Relaxed structures from a DFT study of 2H-MoS2 (P63/mmc) with P on 1% of the S sites (3.7×10²⁰ cm⁻³); bulk layered crystal, periodic array of neutral dopants, at the undoped r2SCAN+rVV10 lattice

They can include metastable forms, forms that only their symmetry keeps from distorting, and reference structures, such as a clean host or a free molecule. Many lattices were held, and may come from another functional.

A doped cell (50 Mo, 1 P and 99 S atoms), relaxed in r2SCAN+rVV10 on the undoped crystal's lattice:
150
Lattice="0 0 -12.4361 7.933 -13.7404 0 -7.933 -13.7404 0" pbc="T T T"
S 0 -23.818 -10.881
S -1.586 -21.071 -10.882
S 1.586 -21.071 -10.882
S -3.173 -18.321 -10.883
S 0 -18.321 -10.883
S 3.173 -18.321 -10.883
S -4.761 -15.571 -10.882
S -1.587 -15.572 -10.883
S 1.587 -15.572 -10.883
S 4.761 -15.571 -10.882
S -6.348 -12.824 -10.881
S -3.175 -12.824 -10.882
S 0 -12.824 -10.883
S 3.175 -12.824 -10.882
S 6.348 -12.824 -10.881
S -4.761 -10.077 -10.881
S -1.587 -10.077 -10.883
S 1.587 -10.077 -10.883
S 4.761 -10.077 -10.881
S -3.174 -7.329 -10.883
S 0 -7.328 -10.883
S 3.174 -7.329 -10.883
S -1.586 -4.579 -10.883
S 1.586 -4.579 -10.883
S 0 -1.83 -10.881
Mo 0 -25.649 -9.32
Mo -1.586 -22.902 -9.323
Mo 1.586 -22.902 -9.323
Mo -3.173 -20.153 -9.325
Mo 0 -20.153 -9.324
Mo 3.173 -20.153 -9.325
Mo -4.76 -17.404 -9.325
Mo -1.587 -17.404 -9.325
Mo 1.587 -17.404 -9.325
Mo 4.76 -17.404 -9.325
Mo -6.347 -14.655 -9.323
Mo -3.174 -14.656 -9.324
Mo 0 -14.656 -9.325
Mo 3.174 -14.656 -9.324
Mo 6.347 -14.655 -9.323
Mo -4.761 -11.909 -9.323
Mo -1.587 -11.909 -9.325
Mo 1.587 -11.909 -9.325
Mo 4.761 -11.909 -9.323
Mo -3.174 -9.161 -9.325
Mo 0 -9.161 -9.325
Mo 3.174 -9.161 -9.325
Mo -1.587 -6.412 -9.325
Mo 1.587 -6.412 -9.325
Mo 0 -3.663 -9.325
S 0 -23.819 -7.762
S -1.586 -21.068 -7.766
S 1.586 -21.068 -7.766
S -3.173 -18.32 -7.768
S 0 -18.32 -7.767
S 3.173 -18.32 -7.768
S -4.759 -15.572 -7.766
S -1.586 -15.573 -7.767
S 1.586 -15.573 -7.767
S 4.759 -15.572 -7.766
S -6.348 -12.823 -7.762
S -3.173 -12.825 -7.766
S 0 -12.825 -7.768
S 3.173 -12.825 -7.766
S 6.348 -12.823 -7.762
S -4.76 -10.076 -7.766
S -1.587 -10.076 -7.768
S 1.587 -10.076 -7.768
S 4.76 -10.076 -7.766
S -3.173 -7.328 -7.768
S 0 -7.328 -7.768
S 3.173 -7.328 -7.768
S -1.587 -4.58 -7.768
S 1.587 -4.58 -7.768
S 0 -1.832 -7.766
P 0 -25.649 -4.717
S -1.585 -22.905 -4.67
S 1.585 -22.905 -4.67
S -3.174 -20.153 -4.669
S 0 -20.156 -4.666
S 3.174 -20.153 -4.669
S -4.761 -17.405 -4.669
S -1.587 -17.405 -4.667
S 1.587 -17.405 -4.667
S 4.761 -17.405 -4.669
S -6.35 -14.653 -4.67
S -3.176 -14.655 -4.666
S 0 -14.656 -4.667
S 3.176 -14.655 -4.666
S 6.35 -14.653 -4.67
S -4.765 -11.907 -4.67
S -1.587 -11.907 -4.669
S 1.587 -11.907 -4.669
S 4.765 -11.907 -4.67
S -3.167 -9.157 -4.672
S 0 -9.159 -4.671
S 3.167 -9.157 -4.672
S -1.585 -6.413 -4.671
S 1.585 -6.413 -4.671
S 0 -3.671 -4.672
Mo 0 -23.822 -3.112
Mo -1.59 -21.07 -3.111
Mo 1.59 -21.07 -3.111
Mo -3.175 -18.321 -3.112
Mo 0 -18.322 -3.11
Mo 3.175 -18.321 -3.112
Mo -4.762 -15.575 -3.111
Mo -1.588 -15.572 -3.11
Mo 1.588 -15.572 -3.11
Mo 4.762 -15.575 -3.111
Mo -6.351 -12.822 -3.112
Mo -3.173 -12.821 -3.111
Mo 0 -12.823 -3.112
Mo 3.173 -12.821 -3.111
Mo 6.351 -12.822 -3.112
Mo -4.752 -10.072 -3.118
Mo -1.585 -10.074 -3.113
Mo 1.585 -10.074 -3.113
Mo 4.752 -10.072 -3.118
Mo -3.17 -7.328 -3.113
Mo 0 -7.328 -3.113
Mo 3.17 -7.328 -3.113
Mo -1.586 -4.583 -3.113
Mo 1.586 -4.583 -3.113
Mo 0 -1.841 -3.118
S 0 -25.649 -1.556
S -1.598 -22.903 -1.558
S 1.598 -22.903 -1.558
S -3.176 -20.154 -1.556
S 0 -20.156 -1.556
S 3.176 -20.154 -1.556
S -4.762 -17.406 -1.556
S -1.588 -17.405 -1.554
S 1.588 -17.405 -1.554
S 4.762 -17.406 -1.556
S -6.354 -14.665 -1.558
S -3.176 -14.655 -1.556
S 0 -14.655 -1.554
S 3.176 -14.655 -1.556
S 6.354 -14.665 -1.558
S -4.756 -11.898 -1.558
S -1.586 -11.906 -1.556
S 1.586 -11.906 -1.556
S 4.756 -11.898 -1.558
S -3.17 -9.159 -1.557
S 0 -9.159 -1.555
S 3.17 -9.159 -1.557
S -1.585 -6.413 -1.555
S 1.585 -6.413 -1.555
S 0 -3.667 -1.557
